Relaxed structures: SrSnO2

Shear strain was applied to SrSnO2 between [001] and [010]. The strain is the decrease of the right angle between them, in hundredths of a radian. Indices refer to the conventional cell of the ordered crystal (P21/m). Only the atoms relaxed in the strained cells.

SrSnO2 (P21/m), +0.75% shear strain between [001] and [010], relaxed in PBEsol (VASP):
{"group": "P-1", "cell": {"a": 4.313, "b": 5.453, "c": 7.295, "alpha": 71.24, "beta": 89.57, "gamma": 89.86}, "sites": [["O", "2i", 0.2493, 0.6671, 0.3535], ["O", "2i", 0.2508, 0.0279, 0.8872], ["Sn", "2i", 0.2494, 0.0412, 0.1741], ["Sr", "2i", 0.2489, 0.507, 0.7006]]}

SrSnO2 (P21/m), +1.5% shear strain between [001] and [010], relaxed in PBEsol (VASP):
{"group": "P-1", "cell": {"a": 4.313, "b": 5.453, "c": 7.296, "alpha": 71.24, "beta": 89.14, "gamma": 89.72}, "sites": [["O", "2i", 0.2487, 0.6672, 0.3535], ["O", "2i", 0.2516, 0.0278, 0.8872], ["Sn", "2i", 0.2487, 0.0412, 0.1741], ["Sr", "2i", 0.2478, 0.5069, 0.7007]]}

SrSnO2 (P21/m), +2.25% shear strain between [001] and [010], relaxed in PBEsol (VASP):
{"group": "P-1", "cell": {"a": 4.314, "b": 5.453, "c": 7.296, "alpha": 71.24, "beta": 88.71, "gamma": 89.59}, "sites": [["O", "2i", 0.248, 0.6673, 0.3535], ["O", "2i", 0.2525, 0.0277, 0.8872], ["Sn", "2i", 0.2481, 0.0413, 0.1741], ["Sr", "2i", 0.2467, 0.5067, 0.7007]]}
